Na2Ge2O5 (C2/m)

This crystal was derived from K2Ti2O5 (C2/m) by replacing K by Na, then replacing Ti by Ge.

r2SCAN: meta-GGA DFT (our DFT code), gave the structure
HSE06: hybrid DFT (VASP), at the r2SCAN geometry
PBEsol: plane-wave DFT (our DFT code), relaxed for itself
RPA@r2SCAN: random-phase approximation (VASP), at the r2SCAN geometry

Computing times, on virtual CPUs of a shared AMD EPYC server
Method | k-points | One run
r2SCAN (our DFT code) | 7×7×4 | 48 s on 1 CPU
PBEsol (our DFT code) | 7×7×4 | 38 s on 1 CPU
r2SCAN+D3(BJ)-ATM (our DFT code) | 7×7×4 | 43 s on 1 CPU
PBE0 (our DFT code) | 4×4×3 | 86 s on 1 CPU
HSE06 (VASP) | 4×4×3 | not given
RPA@r2SCAN (VASP) | n/a | not given
HSE06+BSE (VASP) | 7×7×4 | not given
One run is the wall time to compute the 9-atom cell from scratch, at fixed geometry with those k-points, plus any analysis of its bands, orbitals and charges, which differs between methods. The time of a method with +BSE in its name includes its semilocal bands and screening, but not the run whose gap it borrows. The RPA's time for a cell covers about twenty starts of its program, on the primitive cell and several k-meshes, which count as one run.

A machine-learned potential finds that this structure, once disturbed, distorts and gains at least 95 meV per atom. The RPA's numerical error is about 5 meV per atom in a crystal with a clear gap and 15 in one without, or at times three times that, so it doesn't resolve smaller differences.

Monoclinic, C2/m (No. 12), with a = 10.717 Å, b = 3.631 Å, c = 6.063 Å, β = 97.0°
O 2a (0, 0, 0), 4i (0.1420, 0, 0.613), 4i (0.3204, 0, 0.010)
Na 4i (0.3710, 0, 0.611)
Ge 4i (0.8532, 0, 0.107)

Na has 4 O at 2.26 to 2.54 Å; Ge has 5 O at 1.70 to 1.93 Å.

Property | Method and value
Band gap (eV) | r2SCAN gives 2.78, HSE06 gives 3.88, PBEsol gives 2.05
Formation energy (eV/atom) | r2SCAN gives −1.756, PBEsol gives −1.660, RPA@r2SCAN gives −1.825
Volume per atom (Å³) | r2SCAN gives 13.01, PBEsol gives 13.21
Bulk modulus (GPa) | PBEsol gives 65
Harmonic-mean electron mass (m_e) | r2SCAN gives 0.353, PBEsol gives 0.331
Harmonic-mean hole mass (m_e) | r2SCAN gives 2.75

In r2SCAN the gap is indirect; the valence edge is mainly O p. Local-orbital PBEsol in the program CP2K has no result, as its relaxation didn't settle in 14 steps. Excitons were added by the Bethe-Salpeter equation (HSE06+BSE, in VASP), on r2SCAN bands moved rigidly to the gap of HSE06. The equation's k-mesh and limited bands can put its refractive index 5% off, or 10% near the absorption edge. HSE06's gap is often 1 to 3 eV too narrow in a wide-gap crystal, and about 1 eV in a thin film, which puts the excitons too low by as much, and an index up to 15% too high. In HSE06+BSE, the mean refractive index at 589 nm is 1.84.

At 0 K, r2SCAN finds it unstable, with imaginary vibration at the zone centre (down to 123i cm⁻¹).